Relaxed structures: SnWTe4

In SnWTe4, one Sn atom in 4 was replaced by In or Bi. All runs used one cell of 24 atoms, in which the atoms and the lattice relaxed.

SnWTe4 (P-6m2), relaxed in rev-vdW-DF2 (VASP):
{"group": "P-6m2", "cell": {"a": 3.591, "c": 15.002}, "sites": [["Sn", "1e", "2/3", "1/3", 0], ["Te", "2h", "1/3", "2/3", 0.1553], ["Te", "2i", "2/3", "1/3", 0.3799], ["W", "1d", "1/3", "2/3", 0.5]]}

In substituting for Sn in SnWTe4 (P-6m2), 1 in 4, relaxed in rev-vdW-DF2 (VASP):
{"group": "P-6m2", "cell": {"a": 7.159, "c": 15.095}, "sites": [["In", "1a", 0, 0, 0], ["Sn", "3j", 0.5067, 0.0135, 0], ["Te", "2g", 0, 0, 0.3806], ["Te", "2h", "1/3", "2/3", 0.1491], ["Te", "6n", 0.0001, 0.5001, 0.3803], ["Te", "6n", 0.3266, 0.1633, 0.1574], ["W", "1d", "1/3", "2/3", 0.5], ["W", "3k", 0.3339, 0.1669, 0.5]]}

Bi substituting for Sn in SnWTe4 (P-6m2), 1 in 4, relaxed in rev-vdW-DF2 (VASP):
{"group": "P-6m2", "cell": {"a": 7.165, "c": 15.094}, "sites": [["Bi", "1a", 0, 0, 0], ["Sn", "3j", 0.0017, 0.5009, 0], ["Te", "2g", 0, 0, 0.3805], ["Te", "2h", "1/3", "2/3", 0.1575], ["Te", "6n", 0.3348, 0.1674, 0.1583], ["Te", "6n", 0.5, 0, 0.3805], ["W", "1d", "1/3", "2/3", 0.5], ["W", "3k", 0.3332, 0.1666, 0.5]]}
